Computed properties of K2NbAsO6 (Fm-3m)

K2NbAsO6 was modelled from K2NbBiO6 (Fm-3m) by replacing Bi by As.

Method
We optimised the atoms and lattice with plane-wave r2SCAN in VASP, keeping the symmetry. We then ran G0W0@r2SCAN (VASP) on the result.

Computing times, on virtual CPUs of a shared AMD EPYC server
Method | k-points | One run
r2SCAN (VASP) | 5×5×5 | 2.4 min on 1 CPU
mBJ (VASP) | 5×5×5 | 5.5 min on 1 CPU
HSE06 (VASP) | 3×3×3 | 6.3 min on 4 CPUs
DSH (VASP) | 3×3×3 | 9.3 min on 4 CPUs
G0W0@r2SCAN (VASP) | 4×4×4 | 11 min on 16 CPUs
G0W0+BSE (VASP) | 6×6×6 | 12 min on 16 CPUs
One run is the wall time to compute the 10-atom cell from scratch, at fixed geometry with those k-points, plus any analysis of its bands, orbitals and charges, which differs between methods. One run of DSH (VASP) leaves out the run for its permittivity. The time of a method with +BSE in its name includes its semilocal bands and screening, but not the run whose gap it borrows.

The G0W0@r2SCAN gap is rough, as its basis and k-mesh aren't fully converged. For the thermal conductivity, force constants were fitted to randomly displaced supercells, with k-meshes of their own, for the phonons' Boltzmann equation with three-phonon, four-phonon and isotope scattering. The crystal is perfect, ordered and at its 0 K volume, and conduction and scattering by electrons are left out. With r2SCAN or PBEsol, half of about 90 measured crystals came within a fifth and nine in ten within a factor of 2, not counting the softest and most anharmonic, for which no value is given. Heat that tunnels between modes is added, by Wigner's formula. Where no program gave Born charges under r2SCAN, PBEsol's were used, which in eleven tests changed a value by up to 4%. A learned potential lacks long-range dipole forces, and is typically 10 to 25% from DFT.

Structure
The crystal is cubic (Fm-3m). Its primitive cell in extended XYZ format, in Å:
10
Lattice="0 3.85 3.85 3.85 0 3.85 3.85 3.85 0" pbc="T T T"
O 1.854 3.85 3.85
O 5.845 3.85 3.85
O 3.85 1.854 3.85
O 3.85 5.845 3.85
O 3.85 3.85 1.854
O 3.85 3.85 5.845
K 1.925 1.925 1.925
K 5.775 5.775 5.775
Nb 3.85 3.85 3.85
As 0 0 0

Stability
At 0 K, r2SCAN finds no imaginary vibration at the zone centre.

Properties
Method | Band gap (eV) | Formation energy (eV/atom) | Volume per atom (Å³) | Mean lattice thermal conductivity at 300 K (W/(m K))
r2SCAN | 2.27 | −2.154 | 11.41 | 11.3
G0W0@r2SCAN | 3.66 | n/a | n/a | n/a

In r2SCAN the gap is nearly direct; the valence edge is mainly O p; the conduction edge is mainly Nb d and As s. Excitons were added by the Bethe-Salpeter equation (G0W0+BSE, in VASP), on r2SCAN bands moved rigidly to the gap of G0W0@r2SCAN. The equation's k-mesh and limited bands can put its refractive index 5% off, or 10% near the absorption edge. Too narrow a borrowed gap puts the excitons too low by as much, and an index too high. In G0W0+BSE, the mean refractive index at 589 nm is 2.22.